Relaxed structures: Cd3ZnSe4

A uniaxial stress strained Cd3ZnSe4 along [11-20]. Positive strain is tensile. The atoms and the rest of the lattice relaxed, so that the only stress is the imposed one.

Cd3ZnSe4 (P3m1), +1.5% uniaxial strain along [11-20], relaxed in PBEsol (GPAW):
{"group": "Cm", "cell": {"a": 7.234, "b": 4.27, "c": 13.821, "beta": 90.01}, "sites": [["Cd", "2a", 0.1673, 0.5, 0.9935], ["Cd", "2a", 0.1675, 0.5, 0.509], ["Cd", "2a", 0.4994, 0.5, 0.251], ["Se", "2a", 0.004, 0, 0.926], ["Se", "2a", 0.0042, 0, 0.4407], ["Se", "2a", 0.1627, 0.5, 0.1832], ["Se", "2a", 0.1632, 0.5, 0.6994], ["Zn", "2a", 0.4983, 0.5, 0.749]]}

Cd3ZnSe4 (P3m1), +3% uniaxial strain along [11-20], relaxed in PBEsol (GPAW):
{"group": "Cm", "cell": {"a": 7.18, "b": 4.333, "c": 13.774, "beta": 90.03}, "sites": [["Cd", "2a", 0.1683, 0.5, 0.9931], ["Cd", "2a", 0.1689, 0.5, 0.5085], ["Cd", "2a", 0.4983, 0.5, 0.2506], ["Se", "2a", 0.0085, 0, 0.9264], ["Se", "2a", 0.009, 0, 0.441], ["Se", "2a", 0.158, 0.5, 0.1835], ["Se", "2a", 0.1595, 0.5, 0.6996], ["Zn", "2a", 0.4963, 0.5, 0.7489]]}

Cd3ZnSe4 (P3m1), +4.5% uniaxial strain along [11-20], relaxed in PBEsol (GPAW):
{"group": "Cm", "cell": {"a": 7.124, "b": 4.396, "c": 13.724, "beta": 90.04}, "sites": [["Cd", "2a", 0.1694, 0.5, 0.9928], ["Cd", "2a", 0.1703, 0.5, 0.5081], ["Cd", "2a", 0.497, 0.5, 0.2502], ["Se", "2a", 0.0132, 0, 0.9268], ["Se", "2a", 0.0139, 0, 0.4413], ["Se", "2a", 0.1532, 0.5, 0.1839], ["Se", "2a", 0.1556, 0.5, 0.6998], ["Zn", "2a", 0.494, 0.5, 0.7488]]}

Cd3ZnSe4 (P3m1), +4.5% uniaxial strain along [11-20], other dimensions held, relaxed in PBEsol (GPAW):
{"group": "Cm", "cell": {"a": 7.286, "b": 4.396, "c": 13.867, "beta": 90.0}, "sites": [["Cd", "2a", 0.1676, 0.5, 0.9927], ["Cd", "2a", 0.1686, 0.5, 0.5076], ["Cd", "2a", 0.4989, 0.5, 0.25], ["Se", "2a", 0.0074, 0, 0.9272], ["Se", "2a", 0.0083, 0, 0.4413], ["Se", "2a", 0.1592, 0.5, 0.184], ["Se", "2a", 0.1605, 0.5, 0.6995], ["Zn", "2a", 0.4961, 0.5, 0.7494]]}
